Computed properties of IrCo2Pt2 (P4/n)

IrCo2Pt2 was built from IrNi4 (I4/m) by making a 2 + 2 superlattice of Ni and Co (001) planes, then replacing Ni by Pt.

The geometry is from r2SCAN (VASP, 450 eV cutoff) under symmetry constraints. Values from PBEsol (VASP) follow a separate relaxation.

Computing times, on virtual CPUs of a shared Intel Xeon server
Method | k-points | One run
r2SCAN (VASP) | 6×6×5 | not given
PBEsol (VASP) | 6×6×5 | not given
PBEsol+DMFT (w2dynamics) | 6×6×6 | 18 min on 16 CPUs
One run is the wall time to compute the 20-atom cell from scratch, at fixed geometry with those k-points, plus any analysis of its bands, orbitals and charges, which differs between methods. DMFT's k-points and times are for primitive cells, which can have fewer atoms, and one run covers its bands and all the iterations of its loop.

r2SCAN tends to overstate a metal's moments. Bulk IrCo2Pt2 was computed with parallel spins. At its relaxed geometry under PBEsol, one antiparallel start ends about 75 meV per magnetic atom higher, and no other order was tried. That test may not hold for r2SCAN, which finds much larger moments.

The crystal is tetragonal (P4/n). Its primitive cell in POSCAR format:
IrCo2Pt2
1.0
0 -6.0442 0
-6.0442 0 0
0 0 -7.4147
Co Pt Ir
8 8 4
Direct
0.3983 0.1915 0.9887
0.8983 0.6915 0.7613
0.6017 0.8085 0.9887
0.1017 0.3085 0.7613
0.1915 0.6017 0.9887
0.6915 0.1017 0.7613
0.8085 0.3983 0.9887
0.3085 0.8983 0.7613
0.3969 0.1997 0.5131
0.8969 0.6997 0.2369
0.6031 0.8003 0.5131
0.1031 0.3003 0.2369
0.1997 0.6031 0.5131
0.6997 0.1031 0.2369
0.8003 0.3969 0.5131
0.3003 0.8969 0.2369
0 0 0.9749
0 0 0.5278
0.5 0.5 0.2222
0.5 0.5 0.7751

Property | Method and value
Formation energy (eV/atom) | r2SCAN gives −0.013, PBEsol gives 0.027
Spin moment per atom (μB) | r2SCAN gives 1.09, PBEsol gives 0.76
Volume per atom (Å³) | r2SCAN gives 13.54, PBEsol gives 13.10

It has no band gap in r2SCAN, and the states at the Fermi level are mainly Co d, Pt d and Ir d. In Quantum ESPRESSO, PBEsol gives a spin moment per atom of 0.85 μB (while in VASP it gives 0.76 μB). Dynamical mean-field theory (PBEsol+DMFT in w2dynamics; U = 7.3 eV and J = 0.88 eV on Co d) describes the paramagnet at 600 K. Such results depend on U and J. The paramagnet is a Fermi liquid. It has a mass enhancement of 2.1 and unscreened d moments of up to 1.0 μB.

At 0 K, the machine-learned potential MACE-MPA-0 finds no imaginary vibration in a supercell of 80 atoms.